Relaxed structures: In7AsSb6

One point defect at a time was put into In7AsSb6: In vacancy (site 2 of 4); As-on-In antisite (site 2 of 4); Sb interstitial. The perfect cell has 28 atoms. Its lattice was held, and the atoms relaxed.

A neutral In vacancy (site 2 of 4) in In7AsSb6 (I-4m2), 28-atom cell, relaxed in r2SCAN:
27
Lattice="-4.5988 4.5988 0 -4.5988 -4.5988 0 2.2994 2.2994 22.6567" pbc="T T T"
Sb -4.558 -2.3 1.472
Sb -4.64 2.3 1.472
In -2.299 2.299 3.117
In -2.299 -2.299 3.204
Sb -6.896 -0.021 4.86
Sb -2.301 0.021 4.86
In -4.599 0 6.56
In 0 0 6.554
Sb -4.595 -2.302 8.248
Sb -4.603 2.302 8.248
In -2.299 -2.299 9.947
In -2.299 2.299 9.94
As -2.31 0.001 11.415
As -2.289 4.597 11.415
In -4.599 0 12.93
In 0 0 12.867
Sb -4.599 2.332 14.585
Sb 0 2.267 14.585
In -2.299 -2.299 16.303
In -2.299 2.299 16.303
Sb -2.506 0 18.003
Sb -2.093 4.599 18.003
In 0 0 19.373
Sb -4.598 2.076 20.711
Sb 0 2.523 20.711
In -2.299 -2.299 22.404
In -2.299 2.299 22.406

A neutral In vacancy (site 2 of 4) in In7AsSb6 (I-4m2), 28-atom cell, relaxed in PBEsol:
27
Lattice="-4.5773 4.5773 0 -4.5773 -4.5773 0 2.2886 2.2886 22.4991" pbc="T T T"
Sb -4.519 -2.288 1.34
Sb -4.636 2.288 1.34
In -2.289 2.289 2.996
In -2.289 -2.289 3.122
Sb -6.863 -0.031 4.77
Sb -2.291 0.031 4.77
In -4.577 0 6.489
In 0 0 6.479
Sb -4.571 -2.294 8.19
Sb -4.583 2.294 8.19
In -2.289 -2.289 9.907
In -2.289 2.289 9.896
As -2.308 0.002 11.395
As -2.269 4.575 11.395
In 0 0 12.837
In -4.577 0 12.942
Sb 0.001 2.236 14.611
Sb -4.578 2.342 14.611
In -2.289 -2.289 16.336
In -2.289 2.289 16.335
Sb -2.69 0 18.11
Sb -1.887 4.578 18.11
In 0 0 19.222
Sb -4.578 1.882 20.333
Sb 0.001 2.695 20.333
In -2.289 -2.289 22.105
In -2.289 2.289 22.103

A neutral As-on-In antisite (site 2 of 4) in In7AsSb6 (I-4m2), 28-atom cell, relaxed in r2SCAN:
28
Lattice="-4.5988 4.5988 0 -4.5988 -4.5988 0 2.2994 2.2994 22.6567" pbc="T T T"
Sb -4.592 -2.299 1.644
Sb -4.605 2.299 1.644
In -2.299 -2.299 3.307
In -2.299 2.299 3.296
Sb -6.898 -0.003 4.951
Sb -2.3 0.003 4.951
In -4.599 0 6.606
In 0 0 6.605
Sb -4.598 -2.3 8.251
Sb -4.599 2.3 8.251
In -2.299 -2.299 9.899
In -2.299 2.299 9.898
As -2.3 0 11.331
As -2.299 4.599 11.331
In -4.599 0 12.762
In 0 0 12.755
Sb -4.599 2.305 14.412
Sb 0 2.294 14.412
In -2.299 -2.299 16.057
In -2.299 2.299 16.056
Sb -2.318 0 17.723
Sb -2.281 4.599 17.723
As -4.599 0 19.358
In 0 0 19.351
Sb -4.599 2.285 20.987
Sb 0 2.314 20.987
In -2.299 -2.299 22.651
In -2.299 2.299 22.651

A neutral As-on-In antisite (site 2 of 4) in In7AsSb6 (I-4m2), 28-atom cell, relaxed in PBEsol:
28
Lattice="-4.5773 4.5773 0 -4.5773 -4.5773 0 2.2886 2.2886 22.4991" pbc="T T T"
Sb -4.569 -2.289 1.627
Sb -4.585 2.289 1.627
In -2.289 -2.289 3.281
In -2.289 2.289 3.268
Sb -6.866 -0.003 4.913
Sb -2.289 0.003 4.913
In -4.577 0 6.558
In 0 0 6.557
Sb -4.577 -2.289 8.193
Sb -4.578 2.289 8.193
In -2.289 -2.289 9.832
In -2.289 2.289 9.831
As -2.291 0 11.254
As -2.287 4.577 11.254
In -4.577 0 12.679
In 0 0 12.667
Sb -4.577 2.297 14.319
Sb 0 2.281 14.319
In -2.289 -2.289 15.952
In -2.289 2.289 15.951
Sb -2.308 0 17.606
Sb -2.269 4.577 17.606
As -4.577 0 19.223
In 0 0 19.218
Sb -4.577 2.272 20.835
Sb 0 2.305 20.835
In -2.289 -2.289 22.488
In -2.289 2.289 22.488

A neutral Sb interstitial in In7AsSb6 (I-4m2), 28-atom cell, relaxed in r2SCAN:
29
Lattice="-4.5988 4.5988 0 -4.5988 -4.5988 0 2.2994 2.2994 22.6567" pbc="T T T"
In -4.671 0.008 0.074
Sb -4.471 -2.399 1.575
Sb -4.896 2.337 1.711
In -2.344 2.246 2.881
In -2.486 -2.394 3.731
Sb -6.275 -0.388 5.031
Sb -2.863 0.242 4.98
In -4.86 -3.114 5.519
Sb -4.328 3.12 5.538
In -4.485 -0.013 7.438
Sb -4.502 -2.671 8.384
Sb -4.511 2.662 8.369
In -2.255 -2.225 10.026
In -2.174 2.378 10.002
As -6.799 0.061 11.429
As -2.287 0.072 11.42
In -4.552 4.639 12.804
In -4.545 0.035 12.884
Sb 0.01 2.315 14.474
Sb -4.578 2.351 14.47
In -6.888 2.304 16.095
In -2.292 2.326 16.117
Sb -2.308 0.002 17.725
Sb -2.336 4.62 17.757
In -4.611 -0.008 19.344
In -0.046 -0.012 19.412
Sb -4.629 2.253 21.02
Sb -0.108 2.32 21.011
In 2.218 2.229 22.576

A neutral Sb interstitial in In7AsSb6 (I-4m2), 28-atom cell, relaxed in PBEsol:
29
Lattice="-4.5773 4.5773 0 -4.5773 -4.5773 0 2.2886 2.2886 22.4991" pbc="T T T"
In -4.63 0.022 0.071
Sb -4.436 -2.37 1.559
Sb -4.8 2.332 1.715
In -2.275 2.284 2.959
In -2.431 -2.31 3.633
Sb -6.293 -0.271 5.064
Sb -2.834 0.271 5.071
In -4.745 -2.994 5.435
Sb -4.388 3 5.45
In -4.517 0.013 7.611
Sb -4.506 -2.871 8.318
Sb -4.533 2.934 8.323
In -6.846 2.306 9.92
In -2.203 2.308 9.881
As -6.765 0.008 11.316
As -2.321 0.023 11.308
In -4.549 4.587 12.651
In -4.542 -0.003 12.793
Sb -4.564 2.326 14.34
Sb 0.001 2.256 14.351
In -6.859 2.273 15.961
In -2.288 2.3 15.985
Sb -2.294 -0.014 17.584
Sb -2.312 4.584 17.624
In -4.575 -0.009 19.206
In -0.038 -0.011 19.261
Sb -4.588 2.25 20.869
Sb -0.088 2.307 20.863
In -2.347 6.797 22.422
